Relaxed structures: CuSbPCl

Biaxial strain was applied to CuSbPCl in the (0001) plane. Positive strain is tensile. Indices refer to the conventional cell of the ordered crystal (P3m1). The atoms and the rest of the lattice relaxed, so that the only stress is the imposed one.

CuSbPCl (P3m1), relaxed in PBE+D3(BJ) (Quantum ESPRESSO) (doubtful):
{"group": "P3m1", "cell": {"a": 3.721, "c": 6.779}, "sites": [["Cl", "1c", "2/3", "1/3", 0.3279], ["Cu", "1b", "1/3", "2/3", 0.5215], ["P", "1a", 0, 0, 0.7124], ["Sb", "1b", "1/3", "2/3", 0.9381]]}

CuSbPCl (P3m1), -0.75% biaxial strain in the (0001) plane, relaxed in PBE+D3(BJ) (Quantum ESPRESSO) (doubtful):
{"group": "P3m1", "cell": {"a": 3.694, "c": 6.839}, "sites": [["Cl", "1c", "2/3", "1/3", 0.3281], ["Cu", "1b", "1/3", "2/3", 0.5216], ["P", "1a", 0, 0, 0.7126], ["Sb", "1b", "1/3", "2/3", 0.9376]]}

CuSbPCl (P3m1), -1.5% biaxial strain in the (0001) plane, relaxed in PBE+D3(BJ) (Quantum ESPRESSO) (doubtful):
{"group": "P3m1", "cell": {"a": 3.666, "c": 6.888}, "sites": [["Cl", "1c", "2/3", "1/3", 0.3278], ["Cu", "1b", "1/3", "2/3", 0.5216], ["P", "1a", 0, 0, 0.713], ["Sb", "1b", "1/3", "2/3", 0.9376]]}

CuSbPCl (P3m1), -2.25% biaxial strain in the (0001) plane, relaxed in PBE+D3(BJ) (Quantum ESPRESSO) (doubtful):
{"group": "P3m1", "cell": {"a": 3.638, "c": 6.938}, "sites": [["Cl", "1c", "2/3", "1/3", 0.3275], ["Cu", "1b", "1/3", "2/3", 0.5216], ["P", "1a", 0, 0, 0.7133], ["Sb", "1b", "1/3", "2/3", 0.9376]]}

CuSbPCl (P3m1), -2.25% biaxial strain in the (0001) plane, other dimensions held, relaxed in PBE+D3(BJ) (Quantum ESPRESSO) (doubtful):
{"group": "P3m1", "cell": {"a": 3.638, "c": 6.784}, "sites": [["Cl", "1c", "2/3", "1/3", 0.3225], ["Cu", "1b", "1/3", "2/3", 0.522], ["P", "1a", 0, 0, 0.7134], ["Sb", "1b", "1/3", "2/3", 0.9421]]}
